RbGe3VO9 (P-6c2)

The starting structure is that of RbGe3TaO9 (P-6c2), with Ta replaced by V.

Method
VASP relaxed the atoms and the lattice in PBE+U, with PBE PAW potentials (O, V_pv, Ge_d, Rb_sv), a 520 eV cutoff, Gaussian smearing of 0.05 eV, U = 3.25 eV on V d and 4×4×2 k-points along the computed cell's own vectors. r2SCAN was run once at that geometry, with no U, from the same starting spins. The spins are collinear and spin–orbit coupling is left out, so no moment has an orbital part. An atom's moment is the part within a sphere round it, so the atoms' moments needn't add up to the cell's.

Computing times, on virtual CPUs of a shared Intel Xeon server
Method | k-points | Work | Runs | Total CPU time
PBE+U (VASP) | 4×4×2 | 1 cell of 28 atoms, relaxed | 3 | 71 min
r2SCAN (VASP) | 4×4×2 | 1 cell of 28 atoms, fixed geometry | 1 | 61 min
A total includes any relaxation, mostly from another method's geometry, and further runs for band edges, spin states, other properties or references, whose cells and meshes can differ.

The PBE+U formation energy is against the pure elements, each relaxed by the same method but with no U on V. It includes the fitted corrections of Wang et al. (2021) that the Materials Project uses: −0.687 eV for each O and −1.700 eV for each V. In a test on known compounds, such values lay typically 0.05 eV per atom from measured enthalpies, and over 0.18 in one case of ten. It doesn't show whether the crystal is stable against other compounds.

Results
Property | Method and value
Net spin moment of the 28-atom cell | PBE+U gives 0.00 μB, r2SCAN gives 0.00 μB
Formation energy | PBE+U gives −2.164 eV/atom
Volume | PBE+U gives 15.42 Å³ per atom

In PBE+U the state given has no atom with a moment of 0.1 μB or more, and a gap at the computed k-points. Its spins started with sizes of 3 μB on V. The crystal was first relaxed from a start with parallel spins, and one other pattern of signs was then tried at that geometry. That ended with much the same moments as the first. An order that wasn't tried may lie lower. The relaxation kept the symmetry of the atoms and their starting spins. Any distortions of under 0.02 Å were then averaged out.

Structure
The crystal is hexagonal, P-6c2 (No. 188), with a = 7.050 Å, c = 10.033 Å. These and the sites are of the conventional cell, and the computed one has 28 atoms.

Element | Site | Position | Spin moment in PBE+U (μB) | Spin moment in r2SCAN (μB)
O | 6k | 0.2710, 0.1917, 1/4 | 0.00 | 0.00
O | 12l | 0.1082, 0.4482, 0.1065 | 0.00 | 0.00
V | 2c | 1/3, 2/3, 0 | 0.00 | 0.00
Ge | 6k | 0.0881, 0.2965, 1/4 | 0.00 | 0.00
Rb | 2e | 2/3, 1/3, 0 | 0.00 | 0.00